Relaxed structures: Hf3Zr3Co4Si6

In Hf3Zr3Co4Si6, one Co atom in 12 (site 2 of 2) was replaced by Ni or Au. All runs used one cell of 48 atoms, in which the atoms and the lattice relaxed.

Hf3Zr3Co4Si6 (Amm2), relaxed in HSE06:
{"group": "Amm2", "cell": {"a": 12.803, "b": 3.815, "c": 9.913}, "sites": [["Co", "4c", 0.1752, 0, 0.2781], ["Co", "4c", 0.3249, 0, 0.7205], ["Hf", "2b", 0.5, 0, 0.1351], ["Hf", "4c", 0.1332, 0, 0.5781], ["Si", "2a", 0, 0, 0.168], ["Si", "2b", 0.5, 0, 0.8326], ["Si", "4c", 0.2061, 0, 0.889], ["Si", "4c", 0.2938, 0, 0.111], ["Zr", "2a", 0, 0, 0.8654], ["Zr", "4c", 0.3662, 0, 0.4228]]}

Ni substituting for Co (site 2 of 2) in Hf3Zr3Co4Si6 (Amm2), 1 in 12, relaxed in r2SCAN:
48
Lattice="-0.0034 5.7254 -4.9784 0.0034 5.7254 4.9784 12.8051 0 0.0088" pbc="T T T"
Si 3.735 5.725 -3.863
Si 9.053 5.725 -3.864
Hf 6.394 5.725 -3.623
Si 12.782 5.725 -3.337
Co 4.228 3.803 -2.787
Co 8.594 3.814 -2.778
Co 4.228 7.648 -2.787
Co 8.594 7.637 -2.778
Ni 2.133 5.725 -2.186
Co 10.614 5.725 -2.204
Si 6.406 3.813 -1.664
Si 6.406 7.637 -1.664
Zr 12.801 3.813 -1.334
Zr 12.801 7.638 -1.334
Si 2.669 3.81 -1.09
Si 10.15 3.817 -1.095
Si 2.669 7.641 -1.09
Si 10.15 7.634 -1.095
Zr 4.7 5.725 -0.751
Zr 4.692 1.909 -0.744
Zr 8.119 1.907 -0.746
Zr 8.116 5.725 -0.749
Zr 4.692 9.542 -0.744
Zr 8.119 9.544 -0.746
Hf 1.707 1.919 0.756
Hf 11.092 1.915 0.769
Hf 1.708 5.725 0.765
Hf 11.099 5.725 0.768
Hf 1.707 9.532 0.756
Hf 11.092 9.536 0.769
Si 3.742 3.824 1.104
Si 9.059 3.819 1.112
Si 3.742 7.627 1.104
Si 9.059 7.632 1.112
Hf 6.399 3.819 1.351
Hf 6.399 7.632 1.351
Si 0.001 3.819 1.656
Si 0.001 7.632 1.656
Co 4.225 5.725 2.197
Co 8.602 5.725 2.203
Co 2.19 3.817 2.776
Co 10.615 3.821 2.776
Co 2.19 7.634 2.776
Co 10.615 7.63 2.776
Si 6.408 5.725 3.316
Zr 0.006 5.725 3.638
Si 2.667 5.725 3.889
Si 10.153 5.725 3.889

Ni substituting for Co (site 2 of 2) in Hf3Zr3Co4Si6 (Amm2), 1 in 12, relaxed in PBEsol:
48
Lattice="-0.0037 5.6997 -4.9505 0.0037 5.6997 4.9505 12.7404 0 0.0096" pbc="T T T"
Si 3.711 5.7 -3.835
Si 9.008 5.7 -3.842
Hf 6.361 5.7 -3.593
Si 12.715 5.7 -3.328
Co 4.236 3.784 -2.773
Co 8.527 3.797 -2.76
Co 4.236 7.615 -2.773
Co 8.527 7.602 -2.76
Ni 2.096 5.7 -2.172
Co 10.58 5.7 -2.19
Si 6.375 3.796 -1.634
Si 6.375 7.603 -1.634
Zr 12.735 3.791 -1.334
Zr 12.735 7.609 -1.334
Si 2.659 3.793 -1.091
Si 10.095 3.799 -1.089
Si 2.659 7.606 -1.091
Si 10.095 7.6 -1.089
Zr 4.666 1.9 -0.733
Zr 8.081 1.898 -0.735
Zr 4.673 5.7 -0.742
Zr 8.077 5.7 -0.738
Zr 4.666 9.499 -0.733
Zr 8.081 9.501 -0.735
Hf 1.699 1.909 0.744
Hf 1.699 9.491 0.744
Hf 11.034 1.906 0.759
Hf 1.701 5.7 0.751
Hf 11.042 5.7 0.755
Hf 11.034 9.493 0.759
Si 3.72 3.807 1.098
Si 9.015 3.802 1.107
Si 3.72 7.592 1.098
Si 9.015 7.597 1.107
Hf 6.366 3.802 1.353
Hf 6.366 7.597 1.353
Si 0.001 3.802 1.631
Si 0.001 7.597 1.631
Co 4.231 5.7 2.185
Co 8.535 5.7 2.193
Co 2.155 3.801 2.761
Co 10.584 3.804 2.762
Co 2.155 7.599 2.761
Co 10.584 7.596 2.762
Si 6.377 5.7 3.317
Zr 0.007 5.7 3.609
Si 2.657 5.7 3.865
Si 10.099 5.7 3.866

Ni substituting for Co (site 2 of 2) in Hf3Zr3Co4Si6 (Amm2), 1 in 12, relaxed in HSE06:
48
Lattice="-0.0028 5.7233 -4.9587 0.0028 5.7233 4.9587 12.8033 0 0.0071" pbc="T T T"
Si 3.751 5.723 -3.854
Si 9.04 5.723 -3.852
Hf 6.396 5.723 -3.613
Si 12.779 5.723 -3.307
Co 4.175 3.798 -2.783
Co 8.638 3.809 -2.776
Co 4.175 7.648 -2.783
Co 8.638 7.637 -2.776
Ni 2.169 5.723 -2.187
Co 10.563 5.723 -2.207
Si 6.405 3.811 -1.648
Si 6.405 7.636 -1.648
Zr 12.799 3.823 -1.324
Zr 12.799 7.623 -1.324
Si 2.656 3.809 -1.09
Si 10.168 3.818 -1.103
Si 2.656 7.638 -1.09
Si 10.168 7.629 -1.103
Zr 4.688 1.91 -0.753
Zr 8.123 1.907 -0.761
Zr 4.698 5.723 -0.77
Zr 8.122 5.723 -0.766
Zr 4.688 9.537 -0.753
Zr 8.123 9.54 -0.761
Hf 1.694 1.926 0.762
Hf 11.103 1.916 0.774
Hf 1.689 5.723 0.782
Hf 11.112 5.723 0.777
Hf 1.694 9.521 0.762
Hf 11.103 9.53 0.774
Si 3.757 3.826 1.095
Si 9.044 3.818 1.103
Si 3.757 7.62 1.095
Si 9.044 7.628 1.103
Hf 6.398 3.819 1.346
Hf 6.398 7.627 1.346
Si 0.001 3.816 1.691
Si 0.001 7.63 1.691
Co 4.176 5.723 2.189
Co 8.641 5.723 2.187
Co 2.251 3.818 2.76
Co 10.56 3.822 2.759
Co 2.251 7.628 2.76
Co 10.56 7.625 2.759
Si 6.405 5.723 3.32
Zr 0.004 5.723 3.636
Si 2.648 5.723 3.87
Si 10.167 5.723 3.862

Au substituting for Co (site 2 of 2) in Hf3Zr3Co4Si6 (Amm2), 1 in 12, relaxed in r2SCAN:
48
Lattice="-0.011 5.7469 -5.001 0.011 5.7469 5.001 12.8347 0 0.0283" pbc="T T T"
Si 3.8 5.747 -3.947
Si 9.07 5.747 -3.87
Hf 6.418 5.747 -3.619
Si 12.69 5.747 -3.404
Co 4.257 3.824 -2.782
Co 8.615 3.828 -2.778
Co 4.257 7.67 -2.782
Co 8.615 7.666 -2.778
Au 2.07 5.747 -2.152
Co 10.618 5.747 -2.2
Si 6.426 3.83 -1.662
Si 6.426 7.664 -1.662
Zr 12.818 3.793 -1.323
Zr 12.818 7.701 -1.323
Si 10.167 3.835 -1.093
Si 10.167 7.659 -1.093
Si 2.725 3.721 -1.023
Si 2.725 7.773 -1.023
Zr 4.734 1.902 -0.736
Zr 8.139 1.915 -0.738
Zr 4.738 5.747 -0.708
Zr 8.13 5.747 -0.737
Zr 4.734 9.592 -0.736
Zr 8.139 9.579 -0.738
Hf 1.684 1.937 0.722
Hf 1.684 9.557 0.722
Hf 11.096 1.951 0.772
Hf 1.721 5.747 0.828
Hf 11.123 5.747 0.775
Hf 11.096 9.543 0.772
Si 3.76 3.823 1.141
Si 9.078 3.837 1.131
Si 3.76 7.671 1.141
Si 9.078 7.657 1.131
Hf 6.422 3.824 1.369
Hf 6.422 7.669 1.369
Si 12.825 3.835 1.684
Si 12.825 7.658 1.684
Co 4.25 5.747 2.213
Co 8.636 5.747 2.224
Co 2.18 3.843 2.787
Co 10.635 3.835 2.803
Co 2.18 7.65 2.787
Co 10.635 7.659 2.803
Si 6.45 5.747 3.319
Zr 12.841 5.747 3.676
Si 2.68 5.747 3.904
Si 10.178 5.747 3.913

Au substituting for Co (site 2 of 2) in Hf3Zr3Co4Si6 (Amm2), 1 in 12, relaxed in PBEsol:
48
Lattice="-0.012 5.7209 -4.9726 0.012 5.7209 4.9726 12.7698 0 0.0308" pbc="T T T"
Si 3.778 5.721 -3.924
Si 9.025 5.721 -3.847
Hf 6.385 5.721 -3.588
Si 12.626 5.721 -3.393
Co 4.262 3.812 -2.766
Co 8.548 3.812 -2.76
Co 4.262 7.63 -2.766
Co 8.548 7.63 -2.76
Co 10.579 5.721 -2.185
Au 2.05 5.721 -2.138
Si 6.395 3.813 -1.631
Si 6.395 7.629 -1.631
Zr 12.754 3.769 -1.322
Zr 12.754 7.673 -1.322
Si 10.112 3.817 -1.087
Si 10.112 7.625 -1.087
Si 2.715 3.704 -1.021
Si 2.715 7.738 -1.021
Zr 4.707 1.894 -0.726
Zr 8.101 1.907 -0.725
Zr 4.709 5.721 -0.696
Zr 8.091 5.721 -0.724
Zr 4.707 9.548 -0.726
Zr 8.101 9.535 -0.725
Hf 1.674 1.924 0.712
Hf 1.674 9.518 0.712
Hf 11.039 1.941 0.762
Hf 1.715 5.721 0.816
Hf 11.066 5.721 0.763
Hf 11.039 9.501 0.762
Si 3.738 3.803 1.142
Si 9.034 3.819 1.126
Si 3.738 7.639 1.142
Si 9.034 7.622 1.126
Hf 6.389 3.808 1.373
Hf 6.389 7.633 1.373
Si 12.759 3.819 1.659
Si 12.759 7.623 1.659
Co 4.259 5.721 2.2
Co 8.571 5.721 2.214
Co 2.14 3.825 2.773
Co 10.602 3.818 2.788
Co 2.14 7.617 2.773
Co 10.602 7.624 2.788
Si 6.42 5.721 3.324
Zr 12.777 5.721 3.649
Si 2.67 5.721 3.875
Si 10.125 5.721 3.892

Au substituting for Co (site 2 of 2) in Hf3Zr3Co4Si6 (Amm2), 1 in 12, relaxed in HSE06:
48
Lattice="-0.0074 5.7431 -4.9835 0.0074 5.7431 4.9835 12.8278 0 0.0188" pbc="T T T"
Si 3.821 5.743 -3.946
Si 9.057 5.743 -3.863
Hf 6.422 5.743 -3.619
Si 12.684 5.743 -3.383
Co 4.187 3.818 -2.774
Co 8.655 3.821 -2.782
Co 4.187 7.669 -2.774
Co 8.655 7.666 -2.782
Au 2.107 5.743 -2.15
Co 10.576 5.743 -2.206
Si 6.42 3.828 -1.659
Si 6.42 7.659 -1.659
Zr 12.814 3.814 -1.323
Zr 12.814 7.673 -1.323
Si 10.181 3.834 -1.107
Si 10.181 7.652 -1.107
Si 2.71 3.71 -1.024
Si 2.71 7.776 -1.024
Zr 4.733 1.901 -0.75
Zr 8.138 1.915 -0.758
Zr 8.13 5.743 -0.758
Zr 4.733 9.585 -0.75
Zr 8.138 9.572 -0.758
Zr 4.744 5.743 -0.724
Hf 1.668 1.94 0.73
Hf 1.668 9.546 0.73
Hf 11.1 1.954 0.771
Hf 1.701 5.743 0.838
Hf 11.131 5.743 0.78
Hf 11.1 9.532 0.771
Si 3.774 3.82 1.128
Si 9.06 3.834 1.118
Si 3.774 7.666 1.128
Si 9.06 7.652 1.118
Hf 6.42 3.817 1.357
Hf 6.42 7.67 1.357
Si 12.821 3.831 1.713
Si 12.821 7.655 1.713
Co 4.184 5.743 2.198
Co 8.667 5.743 2.202
Co 2.245 3.847 2.771
Co 10.58 3.835 2.783
Co 2.245 7.64 2.771
Co 10.58 7.651 2.783
Si 6.442 5.743 3.305
Zr 12.831 5.743 3.667
Si 2.658 5.743 3.89
Si 10.184 5.743 3.885
